Computed properties of Sr2Ni2Cu2SiGe (P3m1)

This crystal was built from SrNiCuSi (P63mc) by making a 1 + 1 superlattice of Si and Ge (0001) planes.

Structure relaxed by r2SCAN in the program VASP. Also run on that structure: the hybrid HSE06 (VASP) and TASK (VASP). Relaxed separately: the machine-learned potential PET-OMat-S.

Computing times, on virtual CPUs of a shared Intel Xeon server
Method | k-points | One run
r2SCAN (VASP) | 11×11×4 | not given
r2SCAN (GPAW) | 11×11×4 | 5.8 min on 8 CPUs
TPSS (VASP) | 11×11×4 | not given
TASK (VASP) | 11×11×4 | not given
HSE06 (VASP) | 10×10×4 | not given
PET-OMat-S | n/a | under 1 s on 1 CPU
One run is the wall time to compute the 8-atom cell from scratch, at fixed geometry with those k-points, plus any analysis of its bands, orbitals and charges, which differs between methods. HSE06 (VASP) takes its exact exchange from every second k-point along each axis.

The properties listed below are for a state with no moment on Ni. HSE06 tends to make a metal's bands too wide and its moments too large, so a GGA is often nearer to measurement. TASK is a meta-GGA for band gaps, whose exchange depends strongly on the kinetic energy density, with LDA correlation. The density of states is a broadened average over interpolated bands, and can be 20% or more from the value at the Fermi level itself. The k-mesh alone can make changes of about 3% in the density of states, so its trend here is hardly resolved.

data_Sr2Ni2Cu2SiGe
_symmetry_space_group_name_H-M 'P3m1'
_symmetry_Int_Tables_number 156
_cell_length_a 4.103
_cell_length_b 4.103
_cell_length_c 10.59
_cell_angle_alpha 90
_cell_angle_beta 90
_cell_angle_gamma 120
loop_
_atom_site_label
_atom_site_fract_x
_atom_site_fract_y
_atom_site_fract_z
Ge1 0 0 0.2676
Si1 0 0 0.7623
Ni1 0.3333 0.6667 0.2827
Ni2 0.6667 0.3333 0.7825
Cu1 0.3333 0.6667 0.7166
Cu2 0.6667 0.3333 0.2136
Sr1 0.3333 0.6667 0.9979
Sr2 0.6667 0.3333 0.5019

Property | Method and value
Formation energy (eV/atom) | r2SCAN gives −0.386, PET-OMat-S gives −0.357
Volume per atom (Å³) | r2SCAN gives 19.30, PET-OMat-S gives 19.61
Bulk modulus (GPa) | PET-OMat-S gives 65
Density of states within 0.4 eV of E_F (states/eV per atom) | r2SCAN gives 0.45, HSE06 gives 0.35, TASK gives 0.39

It has no band gap in r2SCAN. It has none in HSE06 either.

At 0 K, PET-OMat-S finds no imaginary vibration in a supercell of 32 atoms.